Relaxed structures: BaNi2As2

Films of BaNi2As2 with (100) faces were cut to different thicknesses. Each has the bulk's composition, and bare surfaces. Indices refer to the conventional cell of the ordered crystal (I4/mmm). The in-plane lattice was held at the bulk's, and all atoms relaxed.

BaNi2As2 (I4/mmm), relaxed in PBEsol (VASP):
{"group": "I4/mmm", "cell": {"a": 4.077, "c": 11.711}, "sites": [["As", "4e", 0, 0, 0.3468], ["Ba", "2a", 0, 0, 0], ["Ni", "4d", 0, 0.5, 0.25]]}

The (100) surface of BaNi2As2 (I4/mmm), 4.1 Å film, relaxed in PBEsol (VASP):
10
Lattice="11.7105 0 0 0 4.0774 0 0 0 15.0387" pbc="T T F"
As 2.443 2.039 6.014
As 9.268 2.039 6.014
Ni 3.051 0 6.786
Ni 8.66 0 6.786
Ba 0 0 7.399
Ba 5.855 2.039 7.64
Ni 2.805 2.039 8.253
Ni 8.906 2.039 8.253
As 3.412 0 9.024
As 8.298 0 9.024

The (100) surface of BaNi2As2 (I4/mmm), 6.1 Å film, relaxed in PBEsol (VASP):
15
Lattice="11.7105 0 0 0 4.0774 0 0 0 17.0775" pbc="T T F"
Ba 5.855 2.039 6.232
As 2.136 2.039 6.463
As 9.574 2.039 6.463
Ni 3.013 0 6.861
Ni 8.698 0 6.861
Ba 0 0 8.539
As 4.508 0 8.539
As 7.203 0 8.539
Ni 3.214 2.039 8.539
Ni 8.497 2.039 8.539
Ni 3.013 0 10.217
Ni 8.698 0 10.217
As 2.136 2.039 10.614
As 9.574 2.039 10.614
Ba 5.855 2.039 10.846

The (100) surface of BaNi2As2 (I4/mmm), 8.2 Å film, relaxed in PBEsol (VASP):
20
Lattice="11.7105 0 0 0 4.0774 0 0 0 19.1162" pbc="T T F"
As 2.407 2.039 6.357
As 9.303 2.039 6.357
Ba 5.855 2.039 6.528
Ni 3.206 0 6.918
Ni 8.504 0 6.918
Ba 0 0 7.785
Ni 3.17 2.039 8.584
Ni 8.54 2.039 8.584
As 4.332 0 8.876
As 7.379 0 8.876
As 1.523 2.039 10.24
As 10.187 2.039 10.24
Ni 2.685 0 10.532
Ni 9.025 0 10.532
Ba 5.855 2.039 11.331
Ni 2.649 2.039 12.198
Ni 9.061 2.039 12.198
Ba 0 0 12.589
As 3.448 0 12.759
As 8.263 0 12.759
